Relaxed structures: AlBN2

In AlBN2, every Al atom was replaced by Sc, In or Sb. Each began in the structure of AlBN2, and the atoms and the lattice relaxed within its symmetry.

SbBN2 (R3), held on the lattice of AlBN2, relaxed in PBE+D3(BJ) (VASP):
{"group": "R3", "cell": {"a": 4.869, "c": 18.906}, "sites": [["B", "3a", 0, 0, 0.2625], ["B", "3a", 0, 0, 0.4083], ["B", "3a", 0, 0, 0.9334], ["N", "9b", 0.0286, 0.6343, 0.074], ["N", "9b", 0.0635, 0.3441, 0.9264], ["Sb", "3a", 0, 0, 0.0422], ["Sb", "3a", 0, 0, 0.5508], ["Sb", "3a", 0, 0, 0.8015]]}
